Relaxed structures: GeSi9C2

One point defect at a time was put into GeSi9C2: Si-on-C antisite (site 1 of 2); Ge-on-C antisite (site 2 of 2); Cu interstitial. The perfect cell has 24 atoms. Its lattice was held, and the atoms relaxed.

A neutral Si-on-C antisite (site 1 of 2) in GeSi9C2 (Pm), 24-atom cell, relaxed in PBEsol (VASP):
24
Lattice="0 -7.1058 0 6.2692 -3.5529 0.0082 0.0114 3.5529 8.7713" pbc="T T T"
Si 4.277 -7.106 0.932
Si 4.168 -3.553 1.34
Si 1.054 -5.327 1.644
Si 1.054 -1.779 1.644
Si 3.263 -5.448 2.139
Si 3.263 -1.658 2.139
Si 6.102 -7.106 2.333
Si 6.154 -3.553 2.357
Si 3.456 -5.375 4.436
Si 3.456 -1.731 4.436
Si 5.992 -3.553 4.6
Si 5.965 -7.106 4.667
Ge 2.091 -3.553 5.016
Ge 2.044 0 5.117
C 5.203 -5.286 5.226
C 5.203 -1.819 5.226
Si 5.145 -5.165 7.121
Si 5.145 -1.941 7.121
Si 2.389 -3.553 7.345
Si 2.027 0 7.416
C 4.283 -3.553 7.791
Si 4.202 0 7.873
Si 0.991 -1.862 8.112
Si 0.991 1.862 8.112

A neutral Ge-on-C antisite (site 2 of 2) in GeSi9C2 (Pm), 24-atom cell, relaxed in PBEsol (VASP):
24
Lattice="0 -7.1058 0 6.2692 -3.5529 0.0082 0.0114 3.5529 8.7713" pbc="T T T"
Si 4.21 -7.092 1.051
Si 4.21 -3.566 1.051
Si 0.985 -5.329 1.414
Si 1.054 -1.776 1.764
Si 3.146 -5.329 1.934
Si 3.293 -1.776 2.13
Si 6.117 -7.164 2.31
Si 6.117 -3.495 2.31
Si 3.207 -5.329 4.161
Si 3.426 -1.776 4.454
Si 6.084 -7.386 4.608
Si 6.084 -3.273 4.608
Ge 2.094 -3.591 5.11
Ge 2.094 0.038 5.11
Ge 5.212 -5.329 5.185
C 5.136 -1.776 5.36
Si 5.076 -1.776 7.286
Si 5.022 -5.329 7.445
Si 2.38 -3.597 7.424
Si 2.38 0.044 7.424
C 4.242 -3.528 7.931
Si 1.059 -1.776 7.938
C 4.242 -0.025 7.931
Si 1.049 1.776 8.203

A neutral Cu interstitial in GeSi9C2 (Pm), 24-atom cell, relaxed in PBEsol (VASP):
25
Lattice="0 -7.1058 0 6.2692 -3.5529 0.0082 0.0114 3.5529 8.7713" pbc="T T T"
Si 4.219 -7.113 0.994
Si 4.219 -3.546 0.994
Si 1.001 -1.776 1.485
Si 1.049 -5.329 1.718
Si 3.243 -1.776 2.05
Si 3.293 -5.329 2.068
Si 6.07 -7.103 2.371
Si 6.07 -3.555 2.371
Cu 1.071 -1.776 3.786
Si 3.475 -5.329 4.388
Si 3.462 -1.776 4.384
Si 5.896 -7.131 4.734
Si 5.896 -3.527 4.734
Ge 2.076 -3.601 5.121
Ge 2.076 0.048 5.121
C 5.147 -5.329 5.329
C 5.127 -1.776 5.317
Si 5.065 -5.329 7.24
Si 5.06 -1.776 7.227
Si 2.387 -3.508 7.438
Si 2.387 -0.045 7.438
C 4.271 -3.541 7.855
C 4.271 -0.012 7.855
Si 1.066 1.776 7.958
Si 1.027 -1.776 8.159
